Relaxed structures: ScSb3Se6

One point defect at a time was put into ScSb3Se6: Se vacancy (site 2 of 6); Se-on-Sb antisite (site 2 of 3); Sc-on-Sb antisite (site 3 of 3). The perfect cell has 30 atoms. Its lattice was held, and the atoms relaxed.

ScSb3Se6 (P1), relaxed in rVV10:
30
Lattice="-6.0963 -3.5197 -0.0003 -0.0006 -7.0384 -0.0001 -2.0313 1.1732 19.1308" pbc="T T T"
Sb -6.097 -5.866 1.966
Sb -2.033 -5.866 1.966
Sb -4.065 -2.347 1.966
Se -6.098 -8.212 3.539
Se -4.066 -4.692 3.539
Se -2.034 -1.173 3.539
Se -4.064 -7.038 6.382
Se -6.096 -3.519 6.382
Se -2.032 -3.519 6.383
Sc -6.095 -5.866 7.673
Sc -2.031 -5.865 7.673
Sc -4.063 -2.346 7.673
Se -6.094 -8.212 9.353
Se -4.062 -4.693 9.353
Se -2.03 -1.173 9.353
Sb -4.066 -7.038 11.404
Sb -6.098 -3.519 11.404
Sb -2.034 -3.518 11.404
Se -6.097 -5.865 12.961
Se -2.033 -5.864 12.961
Se -4.065 -2.345 12.961
Se -6.095 -8.212 15.606
Se -4.062 -4.693 15.607
Se -2.03 -1.174 15.607
Sb -4.063 -7.039 17.218
Sb -6.094 -3.52 17.218
Sb -2.03 -3.52 17.218
Se -6.097 -5.865 19.114
Se -2.033 -5.865 19.114
Se -4.064 -2.346 19.114

A neutral Se vacancy (site 2 of 6) in ScSb3Se6 (P1), 30-atom cell, relaxed in rVV10:
29
Lattice="-6.0963 -3.5197 -0.0003 -0.0006 -7.0384 -0.0001 -2.0313 1.1732 19.1308" pbc="T T T"
Sb -6.11 -5.858 1.922
Sb -2.018 -5.858 1.925
Sb -4.064 -2.363 1.925
Se -6.105 -8.216 3.505
Se -4.066 -4.684 3.505
Se -2.023 -1.179 3.507
Se -4.049 -7.05 6.438
Se -6.088 -3.505 6.44
Se -2.04 -3.536 6.44
Sc -6.098 -5.864 7.722
Sc -2.032 -5.875 7.723
Sc -4.055 -2.346 7.724
Se -6.087 -8.191 9.429
Se -4.081 -4.715 9.425
Se -1.994 -1.197 9.413
Sb -4.242 -6.935 11.509
Sb -6.102 -3.665 11.492
Sb -1.9 -3.434 11.495
Se -2.039 -5.859 12.905
Se -4.071 -2.341 12.905
Se -1.997 -1.192 15.55
Se -6.094 -8.173 15.551
Se -4.095 -4.713 15.551
Sb -4.073 -7.033 17.158
Sb -6.094 -3.532 17.156
Sb -2.019 -3.513 17.156
Se -6.095 -5.866 19.043
Se -2.031 -5.864 19.092
Se -4.064 -2.347 19.092

A neutral Se-on-Sb antisite (site 2 of 3) in ScSb3Se6 (P1), 30-atom cell, relaxed in rVV10:
30
Lattice="-6.0963 -3.5197 -0.0003 -0.0006 -7.0384 -0.0001 -2.0313 1.1732 19.1308" pbc="T T T"
Se -4.142 -7.017 0.015
Se -0.02 -0.072 0.021
Sb -2.13 -5.839 1.865
Sb -4.09 -2.444 1.862
Se -6.289 -5.975 2.261
Se -6.152 -8.087 3.504
Se -1.949 -1.273 3.508
Se -3.84 -4.557 3.558
Se -4.016 -7.023 6.333
Se -6.056 -3.485 6.336
Se -1.99 -3.5 6.4
Sc -6.044 -5.837 7.648
Sc -1.991 -5.854 7.656
Sc -4.026 -2.32 7.656
Se -6.058 -8.192 9.333
Se -4.039 -4.682 9.33
Se -2 -1.152 9.33
Sb -4.035 -7.025 11.391
Sb -6.064 -3.504 11.388
Sb -2 -3.506 11.399
Se -6.075 -5.852 12.95
Se -4.042 -2.337 12.95
Se -2.005 -5.853 12.951
Se -6.128 -8.215 15.635
Se -4.088 -4.717 15.635
Se -2.107 -1.214 15.623
Sb -4.112 -7.031 17.196
Sb -2.05 -3.56 17.194
Sb -6.148 -3.549 17.341
Se -4.171 -2.407 19.125

A neutral Sc-on-Sb antisite (site 3 of 3) in ScSb3Se6 (P1), 30-atom cell, relaxed in rVV10:
30
Lattice="-6.0963 -3.5197 -0.0003 -0.0006 -7.0384 -0.0001 -2.0313 1.1732 19.1308" pbc="T T T"
Sb -6.096 -5.865 1.958
Sb -2.029 -5.864 1.959
Sb -4.062 -2.347 1.959
Se -6.098 -8.212 3.538
Se -4.064 -4.689 3.538
Se -2.03 -1.173 3.538
Se -4.066 -7.039 6.417
Se -6.097 -3.521 6.46
Se -2.033 -3.52 6.46
Sc -6.089 -5.872 7.719
Sc -2.042 -5.871 7.718
Sc -4.065 -2.338 7.718
Se -6.015 -8.165 9.434
Se -4.065 -4.788 9.435
Se -2.115 -1.127 9.435
Sc -4.066 -7.039 11.031
Sb -6.099 -3.52 11.511
Sb -2.035 -3.519 11.511
Se -5.955 -5.949 12.828
Se -2.179 -5.949 12.829
Se -4.066 -2.18 12.828
Se -6.097 -8.212 15.609
Se -4.063 -4.689 15.609
Se -2.026 -1.174 15.609
Sb -4.062 -7.037 17.207
Sb -6.093 -3.52 17.209
Sb -2.027 -3.518 17.21
Se -6.095 -5.865 19.122
Se -2.032 -5.865 19.128
Se -4.063 -2.344 19.128
